Crystal record: Sc4HfTiO10 (Amm2)

Sc4HfTiO10 was modelled from Sc2TiO5 (Cmcm) by replacing 50% of the Ti by Hf in an ordered pattern.

Method
VASP relaxed the cell in r2SCAN, with PBE PAW potentials (O, Sc_sv, Ti_sv, Hf_pv), a 520 eV cutoff, Gaussian smearing of 0.02 eV. That geometry also served for the hybrid HSE06 (VASP). A copy was also relaxed with PBEsol (VASP).

Computing times, on virtual CPUs of a shared Intel Xeon server
Method | k-points | One run
r2SCAN (VASP) | 7×7×3 | 4.4 min on 8 CPUs
PBEsol (VASP) | 7×7×3 | 3.1 min on 4 CPUs
TM (VASP) | 7×7×3 | 7.6 min on 4 CPUs
SCAN (VASP) | 7×7×3 | 9.1 min on 6 CPUs
HSE06 (VASP) | 4×4×2 | 32 min on 16 CPUs
One run is the wall time to compute the 16-atom cell from scratch, at fixed geometry with those k-points, plus any analysis of its bands, orbitals and charges, which differs between methods.

Structure
The crystal is orthorhombic (Amm2). Its primitive cell in extended XYZ format, in Å:
16
Lattice="4.1529 3.6557 0 -5.5327 0.0019 0 0 0 10.281" pbc="T T T"
O 1.731 2.742 2.57
O -3.002 0.956 7.711
O 3.665 3.472 6.419
O -5.091 0.169 3.98
O -5.091 0.169 1.161
O 3.665 3.472 9.002
O 1.24 2.557 6.043
O -2.635 1.095 4.366
O -2.635 1.095 0.774
O 1.24 2.557 9.378
Sc 2.795 3.144 0.58
Sc -4.177 0.513 9.574
Sc -4.177 0.513 5.847
Sc 2.795 3.144 4.56
Hf -3.76 0.67 2.57
Ti 2.397 2.993 7.711

Stability
At 0 K, the machine-learned potential SevenNet-l3i5+D3(BJ) finds no imaginary vibration in a supercell of 64 atoms.

Properties
Property | r2SCAN | HSE06 | PBEsol
Band gap (eV) | 3.65 | 4.92 | 3.21
Formation energy (eV/atom) | −3.790 | n/a | −3.565
Volume per atom (Å³) | 13.00 | n/a | 12.83
Harmonic-mean electron mass (m_e) | n/a | n/a | 3.168

In r2SCAN the gap is indirect; the valence edge is mainly O p; the conduction edge is mainly Ti d. r2SCAN in the program GPAW has no result, as it didn't converge within the allowed steps.